Relaxed structures: BiPO4

Films of BiPO4 with (100) faces were cut to different thicknesses. Each has the bulk's composition, and bare surfaces. The in-plane lattice was held at the bulk's, and all atoms relaxed.

BiPO4 (Cmcm), relaxed in r2SCAN+D3(BJ)-ATM:
{"group": "Cmcm", "cell": {"a": 6.976, "b": 6.37, "c": 7.172}, "sites": [["Bi", "4c", 0, 0.1338, 0.75], ["O", "8f", 0, 0.19, 0.0821], ["O", "8g", 0.1764, 0.4867, 0.25], ["P", "4c", 0, 0.3434, 0.25]]}

The (100) surface of BiPO4 (Cmcm), 3.5 Å film, relaxed in HSE06:
12
Lattice="6.444 0 0 0 7.246 0 0 0 15.4719" pbc="T T F"
O 0.056 1.812 6.531
O 6.388 5.435 6.531
O 4.604 0.567 7.736
Bi 1.822 1.812 7.736
P 5.49 1.812 7.736
O 4.604 3.056 7.736
O 1.84 4.19 7.736
P 0.954 5.435 7.736
Bi 4.622 5.435 7.736
O 1.84 6.679 7.736
O 0.056 1.812 8.941
O 6.388 5.435 8.941

The (100) surface of BiPO4 (Cmcm), 3.5 Å film, relaxed in PBEsol:
12
Lattice="6.3547 0 0 0 7.199 0 0 0 15.4719" pbc="T T F"
O 0.062 1.8 6.513
O 6.293 5.399 6.513
O 4.496 0.562 7.736
Bi 1.859 1.8 7.736
P 5.419 1.8 7.736
O 4.496 3.037 7.736
O 1.859 4.162 7.736
P 0.936 5.399 7.736
Bi 4.496 5.399 7.736
O 1.859 6.637 7.736
O 0.062 1.8 8.959
O 6.293 5.399 8.959

The (100) surface of BiPO4 (Cmcm), 3.5 Å film, relaxed in r2SCAN:
12
Lattice="6.401 0 0 0 7.2031 0 0 0 15.4719" pbc="T T F"
O 0.063 1.801 6.523
O 6.338 5.402 6.523
O 4.561 0.562 7.736
Bi 1.85 1.801 7.736
P 5.464 1.801 7.736
O 4.561 3.04 7.736
O 1.84 4.163 7.736
P 0.937 5.402 7.736
Bi 4.551 5.402 7.736
O 1.84 6.641 7.736
O 0.063 1.801 8.949
O 6.338 5.402 8.949

The (100) surface of BiPO4 (Cmcm), 3.5 Å film, relaxed in r2SCAN+D3(BJ)-ATM:
12
Lattice="6.3702 0 0 0 7.1726 0 0 0 15.4719" pbc="T T F"
O 0.069 1.793 6.523
O 6.302 5.379 6.523
O 4.535 0.558 7.736
Bi 1.859 1.793 7.736
P 5.442 1.793 7.736
O 4.535 3.028 7.736
O 1.835 4.144 7.736
P 0.928 5.379 7.736
Bi 4.511 5.379 7.736
O 1.835 6.615 7.736
O 0.069 1.793 8.949
O 6.302 5.379 8.949

The (100) surface of BiPO4 (Cmcm), 7.0 Å film, relaxed in HSE06:
24
Lattice="6.444 0 0 0 7.246 0 0 0 18.9698" pbc="T T F"
O 0.121 1.812 7.124
O 6.323 5.435 7.124
Bi 2.279 1.812 7.458
Bi 4.165 5.435 7.458
O 4.425 0.589 7.619
O 4.425 3.034 7.619
O 2.02 4.212 7.619
O 2.02 6.657 7.619
P 5.3 1.812 7.956
P 1.144 5.435 7.956
O 5.687 1.812 9.441
O 0.757 5.435 9.441
O 2.465 1.812 9.529
O 3.979 5.435 9.529
P 2.078 1.812 11.014
P 4.366 5.435 11.014
O 1.203 0.589 11.351
O 1.203 3.034 11.351
O 5.242 4.212 11.351
O 5.242 6.657 11.351
Bi 5.501 1.812 11.512
Bi 0.943 5.435 11.512
O 3.343 1.812 11.846
O 3.101 5.435 11.846

The (100) surface of BiPO4 (Cmcm), 7.0 Å film, relaxed in PBEsol:
24
Lattice="6.3547 0 0 0 7.199 0 0 0 18.9698" pbc="T T F"
O 0.107 1.8 6.624
O 6.248 5.399 6.624
O 4.378 0.59 7.617
O 4.378 3.01 7.617
O 1.976 4.189 7.617
O 1.976 6.609 7.617
P 5.37 1.8 7.672
P 0.985 5.399 7.672
Bi 2.212 1.8 7.797
Bi 4.143 5.399 7.797
O 6.143 1.8 9.053
O 0.212 5.399 9.053
O 2.966 1.8 9.916
O 3.389 5.399 9.916
Bi 5.389 1.8 11.173
Bi 0.966 5.399 11.173
P 2.193 1.8 11.298
P 4.162 5.399 11.298
O 1.201 0.59 11.353
O 1.201 3.01 11.353
O 5.154 4.189 11.353
O 5.154 6.609 11.353
O 3.284 1.8 12.346
O 3.071 5.399 12.346

The (100) surface of BiPO4 (Cmcm), 7.0 Å film, relaxed in r2SCAN:
24
Lattice="6.401 0 0 0 7.2031 0 0 0 18.9698" pbc="T T F"
O 0.126 1.801 7.086
O 6.275 5.402 7.086
Bi 2.283 1.801 7.449
Bi 4.118 5.402 7.449
O 4.409 0.575 7.65
O 4.409 3.027 7.65
O 1.992 4.176 7.65
O 1.992 6.628 7.65
P 5.293 1.801 7.967
P 1.108 5.402 7.967
O 5.733 1.801 9.438
O 0.668 5.402 9.438
O 2.533 1.801 9.532
O 3.868 5.402 9.532
P 2.092 1.801 11.003
P 4.309 5.402 11.003
O 1.209 0.575 11.32
O 1.209 3.027 11.32
O 5.192 4.176 11.32
O 5.192 6.628 11.32
Bi 5.483 1.801 11.52
Bi 0.918 5.402 11.52
O 3.327 1.801 11.883
O 3.074 5.402 11.883

The (100) surface of BiPO4 (Cmcm), 7.0 Å film, relaxed in r2SCAN+D3(BJ)-ATM:
24
Lattice="6.3702 0 0 0 7.1726 0 0 0 18.9698" pbc="T T F"
O 0.129 1.793 7.074
O 6.241 5.379 7.074
Bi 2.279 1.793 7.451
Bi 4.091 5.379 7.451
O 4.395 0.567 7.665
O 4.395 3.019 7.665
O 1.975 4.153 7.665
O 1.975 6.606 7.665
P 5.279 1.793 7.972
P 1.091 5.379 7.972
O 5.737 1.793 9.436
O 0.634 5.379 9.436
O 2.552 1.793 9.533
O 3.819 5.379 9.533
P 2.094 1.793 10.997
P 4.276 5.379 10.997
O 1.21 0.567 11.305
O 1.21 3.019 11.305
O 5.16 4.153 11.305
O 5.16 6.606 11.305
Bi 5.464 1.793 11.519
Bi 0.906 5.379 11.519
O 3.314 1.793 11.896
O 3.056 5.379 11.896

The (100) surface of BiPO4 (Cmcm), 10.5 Å film, relaxed in HSE06:
36
Lattice="6.444 0 0 0 7.246 0 0 0 22.4677" pbc="T T F"
O 0.089 1.812 6.582
O 6.355 5.435 6.582
O 4.555 0.579 7.686
P 5.471 1.812 7.675
O 4.555 3.044 7.686
O 1.889 4.202 7.686
P 0.973 5.435 7.675
O 1.889 6.667 7.686
Bi 2.012 1.812 7.805
Bi 4.432 5.435 7.805
O 6.392 1.812 8.98
O 0.052 5.435 8.98
O 2.993 1.812 9.98
O 3.451 5.435 9.98
O 1.145 0.611 11.234
P 2.134 1.812 11.234
Bi 5.626 1.812 11.234
O 1.145 3.012 11.234
O 5.299 4.234 11.234
Bi 0.818 5.435 11.234
P 4.31 5.435 11.234
O 5.299 6.635 11.234
O 2.993 1.812 12.488
O 3.451 5.435 12.488
O 6.392 1.812 13.488
O 0.052 5.435 13.488
Bi 2.012 1.812 14.662
Bi 4.432 5.435 14.662
O 4.555 0.579 14.782
P 5.471 1.812 14.793
O 4.555 3.044 14.782
O 1.889 4.202 14.782
P 0.973 5.435 14.793
O 1.889 6.667 14.782
O 0.089 1.812 15.886
O 6.355 5.435 15.886

The (100) surface of BiPO4 (Cmcm), 10.5 Å film, relaxed in PBEsol:
36
Lattice="6.3547 0 0 0 7.199 0 0 0 22.4677" pbc="T T F"
O 0.11 1.8 6.558
O 6.245 5.399 6.558
O 4.442 0.577 7.658
P 5.404 1.8 7.66
O 4.442 3.022 7.658
O 1.912 4.177 7.658
P 0.95 5.399 7.66
O 1.912 6.622 7.658
Bi 2.075 1.8 7.809
Bi 4.28 5.399 7.809
O 6.298 1.8 8.985
O 0.056 5.399 8.985
O 3.051 1.8 9.985
O 3.304 5.399 9.985
O 1.17 0.589 11.234
P 2.151 1.8 11.234
Bi 5.499 1.8 11.234
O 1.17 3.011 11.234
O 5.185 4.188 11.234
Bi 0.856 5.399 11.234
P 4.203 5.399 11.234
O 5.185 6.61 11.234
O 3.051 1.8 12.483
O 3.304 5.399 12.483
O 6.298 1.8 13.483
O 0.056 5.399 13.483
Bi 2.075 1.8 14.659
Bi 4.28 5.399 14.659
O 4.442 0.577 14.81
P 5.404 1.8 14.808
O 4.442 3.022 14.81
O 1.912 4.177 14.81
P 0.95 5.399 14.808
O 1.912 6.622 14.81
O 0.11 1.8 15.909
O 6.245 5.399 15.909

The (100) surface of BiPO4 (Cmcm), 10.5 Å film, relaxed in r2SCAN+D3(BJ)-ATM:
36
Lattice="6.3702 0 0 0 7.1726 0 0 0 22.4677" pbc="T T F"
O 0.097 1.793 6.581
O 6.273 5.379 6.581
O 4.487 0.571 7.707
P 5.427 1.793 7.689
O 4.487 3.016 7.707
O 1.883 4.157 7.707
P 0.943 5.379 7.689
O 1.883 6.602 7.707
Bi 2.063 1.793 7.814
Bi 4.307 5.379 7.814
O 6.338 1.793 8.995
O 0.032 5.379 8.995
O 3.034 1.793 9.986
O 3.336 5.379 9.986
O 1.175 0.588 11.234
P 2.151 1.793 11.234
Bi 5.524 1.793 11.234
O 1.175 2.998 11.234
O 5.195 4.174 11.234
Bi 0.846 5.379 11.234
P 4.219 5.379 11.234
O 5.195 6.584 11.234
O 3.034 1.793 12.481
O 3.336 5.379 12.481
O 6.338 1.793 13.473
O 0.032 5.379 13.473
Bi 2.063 1.793 14.654
Bi 4.307 5.379 14.654
O 4.487 0.571 14.761
P 5.427 1.793 14.779
O 4.487 3.016 14.761
O 1.883 4.157 14.761
P 0.943 5.379 14.779
O 1.883 6.602 14.761
O 0.097 1.793 15.886
O 6.273 5.379 15.886
